Computed properties of ZnVO3 (C2/c)

The starting structure is a calculated one from the Alexandria database (agm005781529).

VASP relaxed the cell in r2SCAN, with PBE PAW potentials (O, V_sv, Zn), a 520 eV cutoff, Gaussian smearing of 0.1 eV. That geometry also served for SOGGA (VASP). A copy was also relaxed with PBEsol (VASP).

Computing times, on virtual CPUs of a shared Intel Xeon server
Method | k-points | One run
r2SCAN (VASP) | 5×5×7 | not given
r2SCAN (GPAW) | 5×5×7 | 45 min on 8 CPUs
PBEsol (VASP) | 5×5×7 | not given
SOGGA (VASP) | 5×5×7 | not given
HSE06 (VASP) | 3×3×4 | not given
One run is the wall time to compute the 20-atom cell from scratch, at fixed geometry with those k-points, plus any analysis of its bands, orbitals and charges, which differs between methods.

A machine-learned potential finds that this structure, once disturbed, distorts and gains at least 5 meV per atom. r2SCAN often misses the gap of magnetic compounds like this one. SOGGA is a GGA for solids, which keeps the gradient expansion to second order. The density of states is a broadened average over interpolated bands, and can be 20% or more from the value at the Fermi level itself. The spins were started parallel.

The crystal is monoclinic, C2/c (No. 15), with a = 9.763 Å, b = 8.646 Å, c = 5.120 Å, β = 96.4°. Its sites are O 8f (0.101, 0.262, 0.086), 8f (0.105, 0.588, 0.113), 8f (0.127, 0.097, 0.640); V 4e (0, 0.414, 1/4), 4e (0, 0.219, 3/4); Zn 8f (0.198, 0.103, 0.293).

Property | Method and value
Formation energy (eV/atom) | r2SCAN gives −2.245, PBEsol gives −2.037
Spin moment per atom (μB) | r2SCAN gives 0.20, PBEsol gives 0.20, SOGGA gives 0.20
Volume per atom (Å³) | r2SCAN gives 10.74, PBEsol gives 10.63
Density of states within 0.4 eV of E_F (states/eV per atom) | r2SCAN gives 0.28, PBEsol gives 0.41, SOGGA gives 0.43

It has no band gap in r2SCAN, and the states at the Fermi level are mainly V d.